Tetragonal La2NiGeO6 from first principles

The starting structure is that of LaCoO3 (Pm-3m), with Co replaced by equal parts of Ni and Ge in one ordered arrangement.

How was it computed?
Structure relaxed by PBEsol in the program VASP. Also run on that structure: SCAN (VASP). Relaxed separately: the machine-learned potential PET-OMat-S.

Computing times, on virtual CPUs of a shared server
Method | k-points | One run
PBEsol (VASP) | 9×9×4 | 3.5 min on 8 CPUs
SCAN (VASP) | 9×9×4 | 14 min on 12 CPUs
PET-OMat-S | n/a | under 1 s on 1 CPU
One run is the wall time to compute the 10-atom cell from scratch, at fixed geometry with those k-points, plus any analysis of its bands, orbitals and charges, which differs between methods.

A machine-learned potential finds that this structure, once disturbed, distorts and gains at least 59 meV per atom. The density of states is a broadened average over interpolated bands, and can be 20% or more from the value at the Fermi level itself. PBEsol often misses the gap of magnetic compounds like this one. The spins were started parallel, and another order may lie lower.

Where are the atoms?
The crystal is tetragonal (P4/mmm). Its primitive cell in extended XYZ format, in Å:
10
Lattice="3.8156 0 0 0 3.8156 0 0 0 7.7673" pbc="T T T"
O 0 0 1.841
O 1.908 0 0
O 0 1.908 0
O 0 0 5.926
O 1.908 0 3.884
O 0 1.908 3.884
Ni 0 0 3.884
Ge 0 0 0
La 1.908 1.908 2.098
La 1.908 1.908 5.669

What is known of its stability?
At 0 K, PET-OMat-S finds it unstable, with imaginary vibration in a supercell of 40 atoms (down to 206i cm⁻¹).

What does the calculation predict?
Property | Method and value
Formation energy (eV/atom) | PBEsol gives −2.472
Spin moment per atom (μB) | PBEsol gives 0.06, SCAN gives 0.19
Volume per atom (Å³) | PBEsol gives 11.31, PET-OMat-S gives 11.88
Bulk modulus (GPa) | PET-OMat-S gives 167
Density of states at E_F (states/eV per atom) | PBEsol gives 0.13, SCAN gives 0.03

It has no band gap in PBEsol, and the states at the Fermi level are mainly Ni d.